Relaxed structures: Sc4PAsBi2

In Sc4PAsBi2, a fraction x of the Bi atoms was replaced by Sb. Every composition used one cell of 16 atoms with 4 of these sites, and the atoms and the lattice relaxed.

Sc4PAsBi2 (Imma), relaxed in r2SCAN (VASP):
{"group": "Imma", "cell": {"a": 8.017, "b": 11.424, "c": 8.144}, "sites": [["As", "4a", 0, 0, 0], ["Bi", "4b", 0, 0, 0.5], ["Bi", "4d", 0.25, 0.25, 0.75], ["P", "4c", 0.25, 0.25, 0.25], ["Sc", "4e", 0, 0.25, 0.0214], ["Sc", "4e", 0, 0.25, 0.4742], ["Sc", "8g", 0.25, 0.0123, 0.25]]}

Sc4PAsBi2 (Imma), relaxed in PBEsol (VASP):
{"group": "Imma", "cell": {"a": 7.902, "b": 11.291, "c": 8.059}, "sites": [["As", "4b", 0, 0, 0.5], ["Bi", "4a", 0, 0, 0], ["Bi", "4d", 0.25, 0.25, 0.75], ["P", "4c", 0.25, 0.25, 0.25], ["Sc", "4e", 0, 0.25, 0.028], ["Sc", "4e", 0, 0.25, 0.4763], ["Sc", "8g", 0.25, 0.0133, 0.25]]}

Sc8P2As2Bi3Sb (C2/m), relaxed in PBEsol (VASP):
{"group": "C2/m", "cell": {"a": 13.803, "b": 7.875, "c": 8.033, "beta": 125.38}, "sites": [["As", "2b", 0, 0.5, 0], ["As", "2c", 0, 0, 0.5], ["Bi", "2a", 0, 0, 0], ["Bi", "4e", 0.25, 0.25, 0], ["P", "4f", 0.25, 0.25, 0.5], ["Sb", "2d", 0, 0.5, 0.5], ["Sc", "4i", 0.2479, 0.5, 0.7205], ["Sc", "4i", 0.25, 0.5, 0.274], ["Sc", "8j", 0.0131, 0.2519, 0.2653]]}

Sc4PAsBiSb (Imma), relaxed in PBEsol (VASP):
{"group": "Imma", "cell": {"a": 7.851, "b": 11.218, "c": 8.006}, "sites": [["As", "4b", 0, 0, 0.5], ["Bi", "4d", 0.25, 0.25, 0.75], ["P", "4c", 0.25, 0.25, 0.25], ["Sb", "4a", 0, 0, 0], ["Sc", "4e", 0, 0.25, 0.0269], ["Sc", "4e", 0, 0.25, 0.4759], ["Sc", "8g", 0.25, 0.0129, 0.25]]}

Sc8P2As2BiSb3 (C2/m), relaxed in PBEsol (VASP):
{"group": "C2/m", "cell": {"a": 11.183, "b": 11.183, "c": 7.851, "beta": 134.59}, "sites": [["As", "4e", 0.25, 0.25, 0], ["Bi", "2c", 0, 0, 0.5], ["P", "2b", 0, 0.5, 0], ["P", "2d", 0, 0.5, 0.5], ["Sb", "2a", 0, 0, 0], ["Sb", "4f", 0.25, 0.25, 0.5], ["Sc", "4g", 0, 0.2606, 0], ["Sc", "4h", 0, 0.2629, 0.5], ["Sc", "4i", 0.2259, 0.5, 0.478], ["Sc", "4i", 0.2284, 0.5, 0.9764]]}

Sc4PAsSb2 (Imma), relaxed in PBEsol (VASP):
{"group": "Imma", "cell": {"a": 7.84, "b": 11.15, "c": 7.932}, "sites": [["As", "4b", 0, 0, 0.5], ["P", "4c", 0.25, 0.25, 0.25], ["Sb", "4a", 0, 0, 0], ["Sb", "4d", 0.25, 0.25, 0.75], ["Sc", "4e", 0, 0.25, 0.0216], ["Sc", "4e", 0, 0.25, 0.4806], ["Sc", "8g", 0.25, 0.0106, 0.25]]}
